Magnetic moments of Co2CrO5 (Cmcm)

The starting structure is that of Fe2TiO5 (Cmcm), with Fe replaced by Co, and Ti replaced by Cr.

VASP relaxed the atoms and the lattice in PBE+U, with PBE PAW potentials (O, Cr_pv, Co), a 520 eV cutoff, Gaussian smearing of 0.05 eV, U = 3.7 eV on Cr d, U = 3.32 eV on Co d and 7×7×3 k-points along the computed cell's own vectors. r2SCAN was run once at that geometry, with no U, from the same starting spins. Its potential for Cr has the 3p shell in the core. The spins are collinear and spin–orbit coupling is left out, so no moment has an orbital part. An atom's moment is the part within a sphere round it, so the atoms' moments needn't add up to the cell's. In a test, such moments on V to Ni lay typically 0.2 to 0.4 μB from measured ordered moments. In a test, a search of spin orders like the one below ended with antiparallel spins for three in four known antiferromagnets, and with parallel ones for seven in eight ferromagnets.

Computing times, on virtual CPUs of a shared Intel Xeon server
Method | k-points | Work | Runs | Total CPU time
PBE+U (VASP) | 7×7×3 | 1 cell of 16 atoms, relaxed | 27 | 13 h
r2SCAN (VASP) | 7×7×3 | 1 cell of 16 atoms, fixed geometry | 1 | 40 min
A total includes any relaxation, mostly from another method's geometry, and further runs for band edges, spin states, other properties or references, whose cells and meshes can differ.

In a metal, r2SCAN tends to overstate moments. The PBE+U formation energy is against the pure elements, each relaxed by the same method but with no U on Cr or Co. It includes the fitted corrections of Wang et al. (2021) that the Materials Project uses: −0.687 eV for each O, −1.999 eV for each Cr and −1.638 eV for each Co. In a test on known compounds, such values lay typically 0.05 eV per atom from measured enthalpies, and over 0.18 in one case of ten. It doesn't show whether the crystal is stable against other compounds.

Net spin moment of the 16-atom cell: PBE+U gives 4.00 μB, r2SCAN gives 4.00 μB
Formation energy: PBE+U gives −1.473 eV/atom
Volume: PBE+U gives 10.23 Å³ per atom

In PBE+U the state given has parallel spins, and no gap or one of under 0.1 eV. Its spins started with sizes of 4 μB on Cr and 0.6 μB on Co. The crystal was first relaxed from a start with parallel spins, and one other pattern of signs was then tried at that geometry. The first state is the one given. The other had antiparallel spins that cancel, and lay within 1 meV per atom of Cr of it, above or below. So small a difference leaves the true order open. The same was done from high starting moments on Co, which ended 36 meV per atom higher, with up to 3.0 μB on Co. The relaxation kept the symmetry of the atoms and their starting spins. Any distortions of under 0.02 Å were then averaged out.

The crystal is orthorhombic, Cmcm (No. 63), with a = 3.722 Å, b = 9.298 Å, c = 9.458 Å. These and the sites are of the conventional cell, and the computed one has 16 atoms.

Element | Site | Position | Spin moment in PBE+U (μB) | Spin moment in r2SCAN (μB)
O | 8f | 0, 0.3145, 0.0633 | −0.04 | −0.03
O | 8f | 0, 0.0492, 0.1146 | −0.14 | −0.10
O | 4c | 0, 0.2358, 3/4 | −0.08 | −0.05
Cr | 4c | 0, 0.1933, 1/4 | 2.59 | 2.44
Co | 8f | 0, 0.1417, 0.5558 | −0.08 | −0.09